Relaxed structures: LaFe2Si2

Films of LaFe2Si2 with (100) faces were cut to different thicknesses. Each has the bulk's composition, and bare surfaces. Indices refer to the conventional cell of the ordered crystal (I4/mmm). The in-plane lattice was held at the bulk's, and all atoms relaxed.

The (100) surface of LaFe2Si2 (I4/mmm), 4.1 Å film, relaxed in PBE (VASP) (doubtful):
10
Lattice="9.9192 0 0 0 4.054 0 0 0 15.027" pbc="T T F"
Si 1.228 2.027 6.285
Si 8.691 2.027 6.285
La 4.96 2.027 6.654
Fe 2.297 0 6.942
Fe 7.623 0 6.942
Fe 2.663 2.027 8.085
Fe 7.256 2.027 8.085
La 0 0 8.373
Si 3.731 0 8.742
Si 6.188 0 8.742

The (100) surface of LaFe2Si2 (I4/mmm), 6.1 Å film, relaxed in PBE (VASP) (doubtful):
15
Lattice="9.9192 0 0 0 4.054 0 0 0 17.0539" pbc="T T F"
La 4.96 2.027 6.411
Si 1.448 2.027 6.531
Si 8.471 2.027 6.531
Fe 2.507 0 6.671
Fe 7.412 0 6.671
La 0 0 8.527
Si 3.724 0 8.527
Si 6.195 0 8.527
Fe 2.587 2.027 8.527
Fe 7.332 2.027 8.527
Fe 2.507 0 10.383
Fe 7.412 0 10.383
Si 1.448 2.027 10.523
Si 8.471 2.027 10.523
La 4.96 2.027 10.643

The (100) surface of LaFe2Si2 (I4/mmm), 8.1 Å film, relaxed in PBE (VASP) (doubtful):
20
Lattice="9.9192 0 0 0 4.054 0 0 0 19.0809" pbc="T T F"
La 4.96 2.027 6.425
Si 1.745 2.027 6.455
Si 8.174 2.027 6.455
Fe 2.715 0 6.723
Fe 7.204 0 6.723
La 0 0 8.188
Fe 2.614 2.027 8.575
Fe 7.305 2.027 8.575
Si 3.715 0 8.723
Si 6.205 0 8.723
Si 1.245 2.027 10.358
Si 8.674 2.027 10.358
Fe 2.346 0 10.506
Fe 7.574 0 10.506
La 4.96 2.027 10.893
Fe 2.245 2.027 12.358
Fe 7.674 2.027 12.358
Si 3.214 0 12.626
Si 6.705 0 12.626
La 0 0 12.656
